Monoclinic MgZn3Se3Te from first principles

This crystal was derived from Zn4Se3Te (Cm; itself made from ZnSe by substitution) by replacing 25% of the Zn by Mg in an ordered pattern.

We optimised the atoms and lattice with plane-wave HSE06 in our DFT code, keeping the symmetry. For comparison we relaxed it with r2SCAN (our DFT code), the machine-learned potential MACE-MPA-0 and PBEsol (our DFT code).

Computing times, on virtual CPUs of a shared AMD EPYC server
Method | k-points | One run
HSE06 (our DFT code) | 4×2×4 | 98 s on 1 CPU
PBEsol (our DFT code) | 7×4×7 | 84 s on 1 CPU
r2SCAN (our DFT code) | 7×4×7 | 2 min on 1 CPU
LAK (VASP) | 7×4×7 | not given
DD-PBE0 (VASP) | 4×3×4 | not given
MACE-MPA-0 | n/a | under 1 s on 1 CPU
One run is the wall time to compute the 8-atom cell from scratch, at fixed geometry with those k-points, plus any analysis of its bands, orbitals and charges, which differs between methods. One run of DD-PBE0 (VASP) leaves out the run for its permittivity. Semilocal runs correct the energies, forces and stresses of HSE06 (our DFT code) for a coarse k-mesh, and a single run's time leaves them out.

Spin-orbit coupling is left out of the properties listed below, though the crystal holds Te. The HSE06 k-mesh is coarse, which can put its gap about 0.05 eV off.

Monoclinic, Cm (No. 8), with a = 15.356 Å, b = 4.166 Å, c = 7.201 Å, β = 117.9°
Mg 2a (0.9875, 0, 0.319)
Zn 2a (0.7602, 0, 0.416), 2a (0.5020, 0, 0.840), 2a (0.2481, 0, 0.923)
Se 2a (0.9428, 0, 0.621), 2a (0.6888, 0, 0.025), 2a (0.4307, 0, 0.089)
Te 2a (0.1899, 0, 0.518)

Mg has 3 Se at 2.55 to 2.57 and 1 Te at 2.75 Å.

Property | HSE06 | r2SCAN | MACE-MPA-0 | PBEsol
Band gap (eV) | 2.04 | 1.62 | n/a | 1.05
Formation energy (eV/atom) | −0.908 | −0.890 | −0.766 | −0.699
Volume per atom (Å³) | 25.44 | 25.10 | 26.11 | 24.68
Bulk modulus (GPa) | n/a | n/a | 47 | 55
Harmonic-mean electron mass (m_e) | n/a | 0.153 | n/a | 0.113
Harmonic-mean hole mass (m_e) | n/a | 0.34 | n/a | 0.27
Shear modulus (GPa) | n/a | n/a | 20 | 22

In HSE06 the gap is direct.

At 0 K, HSE06 finds no imaginary vibration at the zone centre. Its HSE06 energy of mixing from Zn4Se3Te and Mg4Se3Te in the Cm structure is +8 meV/atom.